Relaxed structures: Be2SeTe

In Be2SeTe, one Se atom in 16 was replaced by S or Sb. All runs used one cell of 64 atoms, in which the atoms and the lattice relaxed.

Be2SeTe (P-4m2), relaxed in HSE06:
{"group": "P-4m2", "cell": {"a": 3.817, "c": 5.386}, "sites": [["Be", "2g", 0, 0.5, 0.2704], ["Se", "1c", 0.5, 0.5, 0.5], ["Te", "1a", 0, 0, 0]]}

Be2SeTe (P-4m2), relaxed in r2SCAN+D3(BJ)-ATM:
{"group": "P-4m2", "cell": {"a": 3.816, "c": 5.381}, "sites": [["Be", "2g", 0, 0.5, 0.2707], ["Se", "1c", 0.5, 0.5, 0.5], ["Te", "1a", 0, 0, 0]]}

Be2SeTe (P-4m2), relaxed in LC-ωPBE:
{"group": "P-4m2", "cell": {"a": 3.789, "c": 5.342}, "sites": [["Be", "2g", 0, 0.5, 0.2702], ["Se", "1c", 0.5, 0.5, 0.5], ["Te", "1a", 0, 0, 0]]}

S substituting for Se in Be2SeTe (P-4m2), 1 in 16, relaxed in HSE06:
{"group": "I-42m", "cell": {"a": 10.779, "c": 21.505}, "sites": [["Be", "8i", 0.1196, 0.1196, 0.0552], ["Be", "8i", 0.1248, 0.1248, 0.3074], ["Be", "8i", 0.1252, 0.1252, 0.8074], ["Be", "8i", 0.1257, 0.1257, 0.5573], ["Be", "16j", 0.1249, 0.3743, 0.1923], ["Be", "16j", 0.125, 0.3747, 0.9427], ["S", "2a", 0, 0, 0], ["Se", "2b", 0, 0, 0.5], ["Se", "4c", 0, 0.5, 0], ["Se", "4d", 0, 0.5, 0.25], ["Se", "4e", 0, 0, 0.2499], ["Se", "8i", 0.2484, 0.2484, 0], ["Se", "8i", 0.2498, 0.2498, 0.25], ["Te", "16j", 0, 0.2502, 0.6249], ["Te", "16j", 0.0001, 0.2487, 0.8757]]}

S substituting for Se in Be2SeTe (P-4m2), 1 in 16, relaxed in PBEsol:
{"group": "I-42m", "cell": {"a": 10.736, "c": 21.413}, "sites": [["Be", "8i", 0.1195, 0.1195, 0.055], ["Be", "8i", 0.1248, 0.1248, 0.3073], ["Be", "8i", 0.1252, 0.1252, 0.8073], ["Be", "8i", 0.1258, 0.1258, 0.5572], ["Be", "16j", 0.1248, 0.3742, 0.1924], ["Be", "16j", 0.125, 0.3747, 0.9428], ["S", "2a", 0, 0, 0], ["Se", "2b", 0, 0, 0.5], ["Se", "4c", 0, 0.5, 0], ["Se", "4d", 0, 0.5, 0.25], ["Se", "4e", 0, 0, 0.2499], ["Se", "8i", 0.2483, 0.2483, 0.0001], ["Se", "8i", 0.2498, 0.2498, 0.25], ["Te", "16j", 0, 0.2486, 0.8757], ["Te", "16j", 0, 0.2502, 0.6249]]}

S substituting for Se in Be2SeTe (P-4m2), 1 in 16, relaxed in r2SCAN:
{"group": "I-42m", "cell": {"a": 10.825, "c": 21.586}, "sites": [["Be", "8i", 0.1196, 0.1196, 0.0552], ["Be", "8i", 0.1248, 0.1248, 0.3074], ["Be", "8i", 0.1252, 0.1252, 0.8074], ["Be", "8i", 0.1257, 0.1257, 0.5573], ["Be", "16j", 0.1249, 0.3743, 0.1923], ["Be", "16j", 0.125, 0.3747, 0.9427], ["S", "2a", 0, 0, 0], ["Se", "2b", 0, 0, 0.5], ["Se", "4c", 0, 0.5, 0], ["Se", "4d", 0, 0.5, 0.25], ["Se", "4e", 0, 0, 0.25], ["Se", "8i", 0.2484, 0.2484, 0], ["Se", "8i", 0.2498, 0.2498, 0.25], ["Te", "16j", 0, 0.2502, 0.6249], ["Te", "16j", 0.0001, 0.2487, 0.8757]]}

S substituting for Se in Be2SeTe (P-4m2), 1 in 16, relaxed in r2SCAN+D3(BJ)-ATM:
{"group": "I-42m", "cell": {"a": 10.775, "c": 21.485}, "sites": [["Be", "8i", 0.1196, 0.1196, 0.0551], ["Be", "8i", 0.1248, 0.1248, 0.3074], ["Be", "8i", 0.1252, 0.1252, 0.8074], ["Be", "8i", 0.1257, 0.1257, 0.5573], ["Be", "16j", 0.1249, 0.3743, 0.1924], ["Be", "16j", 0.125, 0.3747, 0.9427], ["S", "2a", 0, 0, 0], ["Se", "2b", 0, 0, 0.5], ["Se", "4c", 0, 0.5, 0], ["Se", "4d", 0, 0.5, 0.25], ["Se", "4e", 0, 0, 0.25], ["Se", "8i", 0.2484, 0.2484, 0], ["Se", "8i", 0.2498, 0.2498, 0.25], ["Te", "16j", 0, 0.2502, 0.6249], ["Te", "16j", 0.0001, 0.2487, 0.8757]]}

S substituting for Se in Be2SeTe (P-4m2), 1 in 16, relaxed in LC-ωPBE:
{"group": "I-42m", "cell": {"a": 10.701, "c": 21.333}, "sites": [["Be", "8i", 0.1199, 0.1199, 0.0553], ["Be", "8i", 0.1248, 0.1248, 0.3075], ["Be", "8i", 0.1252, 0.1252, 0.8075], ["Be", "8i", 0.1257, 0.1257, 0.5574], ["Be", "16j", 0.1249, 0.3743, 0.1922], ["Be", "16j", 0.125, 0.3748, 0.9426], ["S", "2a", 0, 0, 0], ["Se", "2b", 0, 0, 0.5], ["Se", "4c", 0, 0.5, 0], ["Se", "4d", 0, 0.5, 0.25], ["Se", "4e", 0, 0, 0.2499], ["Se", "8i", 0.2485, 0.2485, 0], ["Se", "8i", 0.2498, 0.2498, 0.25], ["Te", "16j", 0, 0.2502, 0.6249], ["Te", "16j", 0.0001, 0.2487, 0.8756]]}

Sb substituting for Se in Be2SeTe (P-4m2), 1 in 16, spin-polarized, relaxed in HSE06:
{"group": "I-42m", "cell": {"a": 10.85, "c": 21.507}, "sites": [["Be", "8i", 0.1228, 0.1228, 0.5576], ["Be", "8i", 0.1241, 0.1241, 0.8082], ["Be", "8i", 0.1253, 0.1253, 0.3071], ["Be", "8i", 0.1369, 0.1369, 0.0578], ["Be", "16j", 0.1238, 0.3748, 0.4423], ["Be", "16j", 0.1244, 0.3748, 0.6931], ["Sb", "2a", 0, 0, 0], ["Se", "2b", 0, 0, 0.5], ["Se", "4c", 0, 0.5, 0], ["Se", "4d", 0, 0.5, 0.25], ["Se", "4e", 0, 0, 0.2496], ["Se", "8i", 0.2444, 0.2444, 0.4992], ["Se", "8i", 0.2495, 0.2495, 0.7504], ["Te", "16j", 0.0002, 0.2497, 0.6255], ["Te", "16j", 0.0009, 0.2513, 0.1249]]}

Sb substituting for Se in Be2SeTe (P-4m2), 1 in 16, spin-polarized, relaxed in PBEsol:
{"group": "I-42m", "cell": {"a": 10.792, "c": 21.451}, "sites": [["Be", "8i", 0.1231, 0.1231, 0.5574], ["Be", "8i", 0.1243, 0.1243, 0.8079], ["Be", "8i", 0.1252, 0.1252, 0.307], ["Be", "8i", 0.1346, 0.1346, 0.0583], ["Be", "16j", 0.1242, 0.3747, 0.6933], ["Be", "16j", 0.1244, 0.3749, 0.4426], ["Sb", "2a", 0, 0, 0], ["Se", "2b", 0, 0, 0.5], ["Se", "4c", 0, 0.5, 0], ["Se", "4d", 0, 0.5, 0.25], ["Se", "4e", 0, 0, 0.2499], ["Se", "8i", 0.2454, 0.2454, 0.4996], ["Se", "8i", 0.2497, 0.2497, 0.7503], ["Te", "16j", 0.0001, 0.2497, 0.6253], ["Te", "16j", 0.0007, 0.2515, 0.1253]]}

Sb substituting for Se in Be2SeTe (P-4m2), 1 in 16, spin-polarized, relaxed in r2SCAN:
{"group": "I-42m", "cell": {"a": 10.895, "c": 21.591}, "sites": [["Be", "8i", 0.1228, 0.1228, 0.5576], ["Be", "8i", 0.1242, 0.1242, 0.8082], ["Be", "8i", 0.1253, 0.1253, 0.3071], ["Be", "8i", 0.1366, 0.1366, 0.0576], ["Be", "16j", 0.1238, 0.3749, 0.4423], ["Be", "16j", 0.1243, 0.3747, 0.6931], ["Sb", "2a", 0, 0, 0], ["Se", "2b", 0, 0, 0.5], ["Se", "4c", 0, 0.5, 0], ["Se", "4d", 0, 0.5, 0.25], ["Se", "4e", 0, 0, 0.2496], ["Se", "8i", 0.2445, 0.2445, 0.4993], ["Se", "8i", 0.2495, 0.2495, 0.7504], ["Te", "16j", 0.0002, 0.2497, 0.6255], ["Te", "16j", 0.0009, 0.2514, 0.125]]}

Sb substituting for Se in Be2SeTe (P-4m2), 1 in 16, spin-polarized, relaxed in r2SCAN+D3(BJ)-ATM:
{"group": "I-42m", "cell": {"a": 10.844, "c": 21.488}, "sites": [["Be", "8i", 0.1228, 0.1228, 0.5575], ["Be", "8i", 0.1242, 0.1242, 0.8081], ["Be", "8i", 0.1253, 0.1253, 0.307], ["Be", "8i", 0.1366, 0.1366, 0.0576], ["Be", "16j", 0.1238, 0.3748, 0.4424], ["Be", "16j", 0.1244, 0.3748, 0.6932], ["Sb", "2a", 0, 0, 0], ["Se", "2b", 0, 0, 0.5], ["Se", "4c", 0, 0.5, 0], ["Se", "4d", 0, 0.5, 0.25], ["Se", "4e", 0, 0, 0.2496], ["Se", "8i", 0.2445, 0.2445, 0.4993], ["Se", "8i", 0.2495, 0.2495, 0.7504], ["Te", "16j", 0.0002, 0.2497, 0.6255], ["Te", "16j", 0.0009, 0.2513, 0.125]]}

Sb substituting for Se in Be2SeTe (P-4m2), 1 in 16, spin-polarized, relaxed in LC-ωPBE:
{"group": "I-42m", "cell": {"a": 10.771, "c": 21.337}, "sites": [["Be", "8i", 0.1227, 0.1227, 0.5578], ["Be", "8i", 0.1241, 0.1241, 0.8084], ["Be", "8i", 0.1253, 0.1253, 0.3071], ["Be", "8i", 0.1376, 0.1376, 0.0578], ["Be", "16j", 0.1237, 0.3749, 0.4421], ["Be", "16j", 0.1245, 0.3748, 0.6931], ["Sb", "2a", 0, 0, 0], ["Se", "2b", 0, 0, 0.5], ["Se", "4c", 0, 0.5, 0], ["Se", "4d", 0, 0.5, 0.25], ["Se", "4e", 0, 0, 0.2496], ["Se", "8i", 0.2441, 0.2441, 0.499], ["Se", "8i", 0.2494, 0.2494, 0.7505], ["Te", "16j", 0.0002, 0.2497, 0.6255], ["Te", "16j", 0.0012, 0.2514, 0.1249]]}
